Relaxed structures: BiSbSeTe2

Sheets with different numbers of (001) layers were taken from layered BiSbSeTe2, stacked as in the bulk. Indices refer to the conventional cell of the ordered crystal (P-1). Each sheet stands free in vacuum, and its atoms and in-plane lattice relaxed.

A sheet of BiSbSeTe2 (P21/m), 1 layer, relaxed in PBE+D3(BJ):
10
Lattice="7.3041 0.0046 0 -0.0027 4.2267 0 0 0 20.6483" pbc="T T F"
Te 6.768 3.174 6.51
Se 2.998 1.059 6.758
Sb 0.691 1.057 8.174
Bi 4.225 3.173 8.353
Te 5.543 1.06 10.318
Te 1.758 3.171 10.331
Bi 3.076 1.059 12.296
Sb 6.611 3.174 12.475
Se 4.304 3.173 13.891
Te 0.534 1.057 14.138

A sheet of BiSbSeTe2 (P21/m), 2 layers, relaxed in PBE+D3(BJ):
20
Lattice="7.3433 0.005 0 -0.0025 4.2437 0 0 0 31.3638" pbc="T T F"
Te 6.782 3.174 6.944
Se 2.967 1.049 7.177
Sb 0.661 1.048 8.604
Bi 4.206 3.172 8.747
Te 5.529 1.051 10.706
Te 1.754 3.17 10.758
Bi 3.074 1.049 12.717
Sb 6.599 3.173 12.824
Se 4.32 3.171 14.3
Te 0.488 1.047 14.497
Te 1.908 3.168 16.867
Se 5.419 1.049 17.063
Sb 3.14 1.047 18.539
Bi 6.665 3.171 18.647
Te 0.642 1.045 20.606
Te 4.209 3.169 20.657
Bi 5.533 1.048 22.617
Sb 1.735 3.167 22.759
Se 6.772 3.171 24.187
Te 2.957 1.046 24.42

A sheet of BiSbSeTe2 (P21/m), 3 layers, relaxed in PBE+D3(BJ):
30
Lattice="7.356 0.0056 0 -0.0021 4.2531 0 0 0 42.0792" pbc="T T F"
Te 6.79 3.171 7.403
Se 2.965 1.042 7.633
Sb 0.657 1.04 9.058
Bi 4.206 3.169 9.199
Te 5.53 1.043 11.154
Te 1.751 3.167 11.209
Bi 3.072 1.041 13.161
Sb 6.601 3.17 13.268
Se 4.32 3.168 14.741
Te 0.477 1.038 14.937
Te 1.892 3.163 17.292
Se 5.388 1.038 17.474
Sb 3.114 1.036 18.968
Bi 6.638 3.165 19.036
Te 0.601 1.033 20.996
Te 4.201 3.163 21.084
Bi 5.521 1.037 23.044
Sb 1.689 3.16 23.111
Se 6.77 3.164 24.605
Te 2.91 1.033 24.787
Te 4.325 3.158 27.143
Se 0.483 1.028 27.338
Sb 5.558 1.032 28.811
Bi 1.73 3.155 28.918
Te 3.051 1.029 30.87
Te 6.628 3.159 30.925
Bi 0.596 1.027 32.88
Sb 4.145 3.156 33.022
Se 1.838 3.154 34.446
Te 5.369 1.03 34.677
